Relaxed structures: MoRh2Zn

In MoRh2Zn, every Mo atom was replaced by Nb or Ta. Each began in the structure of MoRh2Zn, and the atoms and the lattice relaxed within its symmetry.

MoRh2Zn (P4/mmm), relaxed in optB86b-vdW (VASP):
{"group": "P4/mmm", "cell": {"a": 2.805, "c": 7.129}, "sites": [["Mo", "1a", 0, 0, 0], ["Rh", "2h", 0.5, 0.5, 0.2546], ["Zn", "1b", 0, 0, 0.5]]}

MoRh2Zn (P4/mmm), relaxed in vdW-DF2 (VASP):
{"group": "P4/mmm", "cell": {"a": 2.896, "c": 7.402}, "sites": [["Mo", "1a", 0, 0, 0], ["Rh", "2h", 0.5, 0.5, 0.2517], ["Zn", "1b", 0, 0, 0.5]]}

MoRh2Zn (P4/mmm), relaxed in r2SCAN+SOC (our DFT code):
{"group": "P4/mmm", "cell": {"a": 2.808, "c": 7.071}, "sites": [["Mo", "1a", 0, 0, 0], ["Rh", "2h", 0.5, 0.5, 0.2567], ["Zn", "1b", 0, 0, 0.5]]}

MoRh2Zn (P4/mmm), relaxed in HSE06 (our DFT code):
{"group": "P4/mmm", "cell": {"a": 2.798, "c": 7.063}, "sites": [["Mo", "1a", 0, 0, 0], ["Rh", "2h", 0.5, 0.5, 0.2547], ["Zn", "1b", 0, 0, 0.5]]}

MoRh2Zn (P4/mmm), relaxed in HISS (our DFT code):
{"group": "P4/mmm", "cell": {"a": 2.789, "c": 7.03}, "sites": [["Mo", "1a", 0, 0, 0], ["Rh", "2h", 0.5, 0.5, 0.2558], ["Zn", "1b", 0, 0, 0.5]]}

NbRh2Zn (P4/mmm), relaxed in PBEsol (our DFT code):
{"group": "P4/mmm", "cell": {"a": 2.904, "c": 6.782}, "sites": [["Nb", "1a", 0, 0, 0], ["Rh", "2h", 0.5, 0.5, 0.265], ["Zn", "1b", 0, 0, 0.5]]}

NbRh2Zn (P4/mmm), relaxed in optB86b-vdW (VASP):
{"group": "P4/mmm", "cell": {"a": 2.931, "c": 6.826}, "sites": [["Nb", "1a", 0, 0, 0], ["Rh", "2h", 0.5, 0.5, 0.265], ["Zn", "1b", 0, 0, 0.5]]}

NbRh2Zn (P4/mmm), relaxed in vdW-DF2 (VASP):
{"group": "P4/mmm", "cell": {"a": 3.022, "c": 7.065}, "sites": [["Nb", "1a", 0, 0, 0], ["Rh", "2h", 0.5, 0.5, 0.2588], ["Zn", "1b", 0, 0, 0.5]]}

NbRh2Zn (P4/mmm), relaxed in r2SCAN+SOC (our DFT code):
{"group": "P4/mmm", "cell": {"a": 2.945, "c": 6.703}, "sites": [["Nb", "1a", 0, 0, 0], ["Rh", "2h", 0.5, 0.5, 0.2658], ["Zn", "1b", 0, 0, 0.5]]}

NbRh2Zn (P4/mmm), relaxed in HSE06 (our DFT code):
{"group": "P4/mmm", "cell": {"a": 2.969, "c": 6.573}, "sites": [["Nb", "1a", 0, 0, 0], ["Rh", "2h", 0.5, 0.5, 0.2611], ["Zn", "1b", 0, 0, 0.5]]}

NbRh2Zn (P4/mmm), relaxed in HISS (our DFT code):
{"group": "P4/mmm", "cell": {"a": 2.942, "c": 6.642}, "sites": [["Nb", "1a", 0, 0, 0], ["Rh", "2h", 0.5, 0.5, 0.2613], ["Zn", "1b", 0, 0, 0.5]]}

TaRh2Zn (P4/mmm), relaxed in PBEsol (our DFT code):
{"group": "P4/mmm", "cell": {"a": 2.936, "c": 6.659}, "sites": [["Rh", "2h", 0.5, 0.5, 0.2621], ["Ta", "1a", 0, 0, 0], ["Zn", "1b", 0, 0, 0.5]]}

TaRh2Zn (P4/mmm), relaxed in optB86b-vdW (VASP):
{"group": "P4/mmm", "cell": {"a": 2.954, "c": 6.721}, "sites": [["Rh", "2h", 0.5, 0.5, 0.2609], ["Ta", "1a", 0, 0, 0], ["Zn", "1b", 0, 0, 0.5]]}

TaRh2Zn (P4/mmm), relaxed in vdW-DF2 (VASP):
{"group": "P4/mmm", "cell": {"a": 3.051, "c": 6.963}, "sites": [["Rh", "2h", 0.5, 0.5, 0.2547], ["Ta", "1a", 0, 0, 0], ["Zn", "1b", 0, 0, 0.5]]}

TaRh2Zn (P4/mmm), relaxed in r2SCAN+SOC (our DFT code):
{"group": "P4/mmm", "cell": {"a": 2.973, "c": 6.594}, "sites": [["Rh", "2h", 0.5, 0.5, 0.261], ["Ta", "1a", 0, 0, 0], ["Zn", "1b", 0, 0, 0.5]]}

TaRh2Zn (P4/mmm), relaxed in HSE06 (our DFT code):
{"group": "P4/mmm", "cell": {"a": 2.979, "c": 6.603}, "sites": [["Rh", "2h", 0.5, 0.5, 0.2559], ["Ta", "1a", 0, 0, 0], ["Zn", "1b", 0, 0, 0.5]]}

TaRh2Zn (P4/mmm), relaxed in HISS (our DFT code):
{"group": "P4/mmm", "cell": {"a": 2.98, "c": 6.563}, "sites": [["Rh", "2h", 0.5, 0.5, 0.254], ["Ta", "1a", 0, 0, 0], ["Zn", "1b", 0, 0, 0.5]]}

NbRh2Zn (P4/mmm), held on the lattice of MoRh2Zn, relaxed in r2SCAN (our DFT code):
{"group": "P4/mmm", "cell": {"a": 2.808, "c": 7.069}, "sites": [["Nb", "1a", 0, 0, 0], ["Rh", "2h", 0.5, 0.5, 0.264], ["Zn", "1b", 0, 0, 0.5]]}

NbRh2Zn (P4/mmm), held on the lattice of MoRh2Zn, relaxed in PBEsol (our DFT code):
{"group": "P4/mmm", "cell": {"a": 2.789, "c": 7.068}, "sites": [["Nb", "1a", 0, 0, 0], ["Rh", "2h", 0.5, 0.5, 0.263], ["Zn", "1b", 0, 0, 0.5]]}

NbRh2Zn (P4/mmm), held on the lattice of MoRh2Zn, relaxed in optB86b-vdW (VASP):
{"group": "P4/mmm", "cell": {"a": 2.805, "c": 7.13}, "sites": [["Nb", "1a", 0, 0, 0], ["Rh", "2h", 0.5, 0.5, 0.2634], ["Zn", "1b", 0, 0, 0.5]]}

NbRh2Zn (P4/mmm), held on the lattice of MoRh2Zn, relaxed in vdW-DF2 (VASP):
{"group": "P4/mmm", "cell": {"a": 2.896, "c": 7.403}, "sites": [["Nb", "1a", 0, 0, 0], ["Rh", "2h", 0.5, 0.5, 0.2582], ["Zn", "1b", 0, 0, 0.5]]}

NbRh2Zn (P4/mmm), held on the lattice of MoRh2Zn, relaxed in r2SCAN+SOC (our DFT code):
{"group": "P4/mmm", "cell": {"a": 2.808, "c": 7.071}, "sites": [["Nb", "1a", 0, 0, 0], ["Rh", "2h", 0.5, 0.5, 0.264], ["Zn", "1b", 0, 0, 0.5]]}

NbRh2Zn (P4/mmm), held on the lattice of MoRh2Zn, relaxed in HSE06 (our DFT code):
{"group": "P4/mmm", "cell": {"a": 2.798, "c": 7.065}, "sites": [["Nb", "1a", 0, 0, 0], ["Rh", "2h", 0.5, 0.5, 0.2617], ["Zn", "1b", 0, 0, 0.5]]}

NbRh2Zn (P4/mmm), held on the lattice of MoRh2Zn, relaxed in HISS (our DFT code):
{"group": "P4/mmm", "cell": {"a": 2.788, "c": 7.032}, "sites": [["Nb", "1a", 0, 0, 0], ["Rh", "2h", 0.5, 0.5, 0.2627], ["Zn", "1b", 0, 0, 0.5]]}
